Relaxed structures: Al3PAsSb

Films of Al3PAsSb with (11-20) faces were cut to different thicknesses. Each has the bulk's composition, and bare surfaces. Indices refer to the conventional cell of the ordered crystal (P3m1). The in-plane lattice was held at the bulk's, and all atoms relaxed.

The (11-20) surface of Al3PAsSb (P3m1), 4.1 Å film, relaxed in PBE (GPAW):
12
Lattice="10.106 0 0 0 7.1223 0 0 0 15.0564" pbc="T T F"
Sb 0.966 5.698 6.009
As 4.396 1.06 6.316
P 7.69 3.338 6.515
Al 3.309 6.169 7.233
Al 6.615 1.405 7.307
Al 9.87 3.696 7.309
Al 9.87 0.135 7.747
Al 6.615 4.966 7.75
Al 3.309 2.608 7.824
P 7.69 6.9 8.542
As 4.396 4.622 8.74
Sb 0.966 2.137 9.048

The (11-20) surface of Al3PAsSb (P3m1), 6.2 Å film, relaxed in PBE (GPAW):
18
Lattice="10.106 0 0 0 7.1223 0 0 0 17.1127" pbc="T T F"
Sb 0.781 6.015 6.053
As 4.336 1.196 6.306
P 7.506 3.521 6.474
Al 9.811 3.732 6.841
Al 3.327 6.152 6.908
Al 6.672 1.38 7.013
Al 3.699 2.148 8.556
Sb 0.988 2.161 8.556
As 4.363 4.601 8.556
Al 6.889 4.58 8.556
Al 10.077 6.807 8.556
P 7.654 6.935 8.556
Al 6.672 1.38 10.1
Al 3.327 6.152 10.205
Al 9.811 3.732 10.272
P 7.506 3.521 10.638
As 4.336 1.196 10.807
Sb 0.781 6.015 11.06

The (11-20) surface of Al3PAsSb (P3m1), 8.2 Å film, relaxed in PBE (GPAW):
24
Lattice="10.106 0 0 0 7.1223 0 0 0 19.1691" pbc="T T F"
Sb 0.816 5.99 5.932
As 4.312 1.211 6.323
P 7.501 3.522 6.518
Al 9.793 3.808 6.914
Al 3.284 6.204 7.024
Al 6.604 1.427 7.162
Al 10.015 6.92 8.306
Al 3.592 2.255 8.458
Al 6.876 4.645 8.513
Sb 0.91 2.235 8.62
As 4.367 4.65 8.611
P 7.621 6.988 8.622
P 7.621 3.427 10.547
Sb 0.91 5.796 10.549
As 4.367 1.089 10.558
Al 6.876 1.084 10.656
Al 3.592 5.816 10.712
Al 10.015 3.359 10.863
Al 6.604 4.988 12.007
Al 3.284 2.643 12.145
Al 9.793 0.247 12.255
P 7.501 7.083 12.651
As 4.312 4.772 12.846
Sb 0.816 2.429 13.237
